Relaxed structures: NiSeS

In NiSeS, every S atom was replaced by O or Te. Each began in the structure of NiSeS, and the atoms and the lattice relaxed within its symmetry.

NiSeS (P213), relaxed in r2SCAN (VASP):
{"group": "P2_13", "cell": {"a": 5.764}, "sites": [["Ni", "4a", 0.0103, 0.0103, 0.0103], ["S", "4a", 0.1109, 0.8891, 0.3891], ["Se", "4a", 0.1151, 0.6151, 0.8849]]}

NiSeS (P213), relaxed in PBEsol (VASP):
{"group": "P2_13", "cell": {"a": 5.679}, "sites": [["Ni", "4a", 0.0116, 0.0116, 0.0116], ["S", "4a", 0.1155, 0.8845, 0.3845], ["Se", "4a", 0.1207, 0.6207, 0.8793]]}

NiSeS (P213), relaxed in LDA (GPAW):
{"group": "P2_13", "cell": {"a": 5.619}, "sites": [["Ni", "4a", 0.0116, 0.0116, 0.0116], ["S", "4a", 0.1182, 0.8818, 0.3818], ["Se", "4a", 0.1235, 0.6235, 0.8765]]}

NiSeS (P213), relaxed in BEEF-vdW (VASP):
{"group": "P2_13", "cell": {"a": 5.847}, "sites": [["Ni", "4a", 0.0105, 0.0105, 0.0105], ["S", "4a", 0.1106, 0.8894, 0.3894], ["Se", "4a", 0.1148, 0.6148, 0.8852]]}

NiSeO (P213), relaxed in r2SCAN (VASP):
{"group": "P2_13", "cell": {"a": 5.357}, "sites": [["Ni", "4a", 0.0154, 0.0154, 0.0154], ["O", "4a", 0.0917, 0.9083, 0.4083], ["Se", "4a", 0.1058, 0.6058, 0.8942]]}

NiSeO (P213), relaxed in PBEsol (VASP):
{"group": "P2_13", "cell": {"a": 5.302}, "sites": [["Ni", "4a", 0.0189, 0.0189, 0.0189], ["O", "4a", 0.094, 0.906, 0.406], ["Se", "4a", 0.1093, 0.6093, 0.8907]]}

NiSeO (P213), relaxed in BEEF-vdW (VASP):
{"group": "P2_13", "cell": {"a": 5.456}, "sites": [["Ni", "4a", 0.0146, 0.0146, 0.0146], ["O", "4a", 0.0916, 0.9084, 0.4084], ["Se", "4a", 0.1049, 0.6049, 0.8951]]}

NiSeTe (P213), relaxed in PBEsol (VASP):
{"group": "P2_13", "cell": {"a": 6.073}, "sites": [["Ni", "4a", 0.0109, 0.4891, 0.5109], ["Se", "4a", 0.1281, 0.6281, 0.8719], ["Te", "4a", 0.1346, 0.8654, 0.3654]]}

NiSeTe (P213), relaxed in LDA (GPAW):
{"group": "P2_13", "cell": {"a": 6.008}, "sites": [["Ni", "4a", 0.01, 0.49, 0.51], ["Se", "4a", 0.1288, 0.6288, 0.8712], ["Te", "4a", 0.1355, 0.8645, 0.3645]]}

NiSeTe (P213), relaxed in BEEF-vdW (VASP):
{"group": "P2_13", "cell": {"a": 6.243}, "sites": [["Ni", "4a", 0.0087, 0.4913, 0.5087], ["Se", "4a", 0.1246, 0.6246, 0.8754], ["Te", "4a", 0.1297, 0.8703, 0.3703]]}
